Relaxed structures: MnFe2Ge3

In MnFe2Ge3, every Ge atom was replaced by Si, Ga or Pb. Each began in the structure of MnFe2Ge3, and the atoms and the lattice relaxed within its symmetry.

MnFe2Ge3 (Cmmm), spin-polarized, relaxed in HSE03 (doubtful):
{"group": "Cmmm", "cell": {"a": 5.095, "b": 9.048, "c": 4.222}, "sites": [["Fe", "4e", 0.25, 0.25, 0], ["Ge", "2b", 0, 0.5, 0], ["Ge", "4j", 0, 0.1715, 0.5], ["Mn", "2a", 0, 0, 0]]}

MnFe2Si3 (Cmmm), spin-polarized, relaxed in HSE03 (doubtful):
{"group": "Cmmm", "cell": {"a": 4.877, "b": 8.628, "c": 4.003}, "sites": [["Fe", "4e", 0.25, 0.25, 0], ["Mn", "2a", 0, 0, 0], ["Si", "2b", 0, 0.5, 0], ["Si", "4j", 0, 0.1706, 0.5]]}

MnFe2Ga3 (Cmmm), spin-polarized, relaxed in r2SCAN:
{"group": "Cmmm", "cell": {"a": 4.994, "b": 8.8, "c": 4.192}, "sites": [["Fe", "4e", 0.25, 0.25, 0], ["Ga", "2b", 0, 0.5, 0], ["Ga", "4j", 0, 0.1725, 0.5], ["Mn", "2a", 0, 0, 0]]}

MnFe2Ga3 (Cmmm), spin-polarized, relaxed in PBEsol:
{"group": "Cmmm", "cell": {"a": 4.941, "b": 8.614, "c": 4.077}, "sites": [["Fe", "4e", 0.25, 0.25, 0], ["Ga", "2b", 0, 0.5, 0], ["Ga", "4j", 0, 0.1701, 0.5], ["Mn", "2a", 0, 0, 0]]}

MnFe2Ga3 (Cmmm), spin-polarized, relaxed in HSE03 (doubtful):
{"group": "Cmmm", "cell": {"a": 5.196, "b": 9.084, "c": 4.293}, "sites": [["Fe", "4e", 0.25, 0.25, 0], ["Ga", "2b", 0, 0.5, 0], ["Ga", "4j", 0, 0.1977, 0.5], ["Mn", "2a", 0, 0, 0]]}

MnFe2Pb3 (Cmmm), spin-polarized, relaxed in HSE03:
{"group": "Cmmm", "cell": {"a": 5.574, "b": 9.942, "c": 4.856}, "sites": [["Fe", "4e", 0.25, 0.25, 0], ["Mn", "2a", 0, 0, 0], ["Pb", "2b", 0, 0.5, 0], ["Pb", "4j", 0, 0.1657, 0.5]]}

MnFe2Si3 (Cmmm), held on the lattice of MnFe2Ge3, spin-polarized, relaxed in HSE03 (doubtful):
{"group": "Cmmm", "cell": {"a": 5.096, "b": 9.05, "c": 4.223}, "sites": [["Fe", "4e", 0.25, 0.25, 0], ["Mn", "2a", 0, 0, 0], ["Si", "2b", 0, 0.5, 0], ["Si", "4j", 0, 0.1774, 0.5]]}
